Relaxed structures: Ge3Si3N8

Biaxial strain was applied to Ge3Si3N8 in the (010) plane. Positive strain is tensile. The atoms and the rest of the lattice relaxed, so that the only stress is the imposed one.

Ge3Si3N8 (C2), -1% biaxial strain in the (010) plane, relaxed in PBE (VASP):
{"group": "C2", "cell": {"a": 9.339, "b": 6.757, "c": 6.554, "beta": 134.44}, "sites": [["Ge", "2b", 0, 0.6347, 0.5], ["Ge", "4c", 0.1189, 0.2475, 0.3697], ["N", "4c", 0.036, 0.473, 0.7593], ["N", "4c", 0.0365, 0.0189, 0.821], ["N", "4c", 0.2156, 0.7159, 0.2366], ["N", "4c", 0.2249, 0.7921, 0.7023], ["Si", "2a", 0, 0.8669, 0], ["Si", "4c", 0.2487, 0.5018, 0.1204]]}

Ge3Si3N8 (C2), +1% biaxial strain in the (010) plane, relaxed in PBE (VASP):
{"group": "C2", "cell": {"a": 9.527, "b": 6.617, "c": 6.687, "beta": 134.44}, "sites": [["Ge", "2b", 0, 0.6345, 0.5], ["Ge", "4c", 0.122, 0.2475, 0.3726], ["N", "4c", 0.0387, 0.4729, 0.7614], ["N", "4c", 0.0388, 0.0185, 0.8238], ["N", "4c", 0.2146, 0.7166, 0.238], ["N", "4c", 0.2236, 0.792, 0.6986], ["Si", "2a", 0, 0.8669, 0], ["Si", "4c", 0.2488, 0.5019, 0.1185]]}

Ge3Si3N8 (C2), +2% biaxial strain in the (010) plane, relaxed in PBE (VASP):
{"group": "C2", "cell": {"a": 9.622, "b": 6.55, "c": 6.753, "beta": 134.44}, "sites": [["Ge", "2b", 0, 0.6343, 0.5], ["Ge", "4c", 0.1233, 0.2475, 0.3737], ["N", "4c", 0.0398, 0.0181, 0.8249], ["N", "4c", 0.0399, 0.4731, 0.7625], ["N", "4c", 0.2143, 0.7171, 0.2386], ["N", "4c", 0.2231, 0.7918, 0.6971], ["Si", "2a", 0, 0.8669, 0], ["Si", "4c", 0.2489, 0.5019, 0.1178]]}

Ge3Si3N8 (C2), +2% biaxial strain in the (010) plane, other dimensions held, relaxed in PBE (VASP):
{"group": "C2", "cell": {"a": 9.622, "b": 6.686, "c": 6.753, "beta": 134.44}, "sites": [["Ge", "2b", 0, 0.6341, 0.5], ["Ge", "4c", 0.122, 0.2477, 0.3724], ["N", "4c", 0.0401, 0.0197, 0.8265], ["N", "4c", 0.0402, 0.4716, 0.7617], ["N", "4c", 0.2131, 0.7152, 0.2375], ["N", "4c", 0.2221, 0.7935, 0.696], ["Si", "2a", 0, 0.867, 0], ["Si", "4c", 0.2488, 0.5018, 0.1186]]}
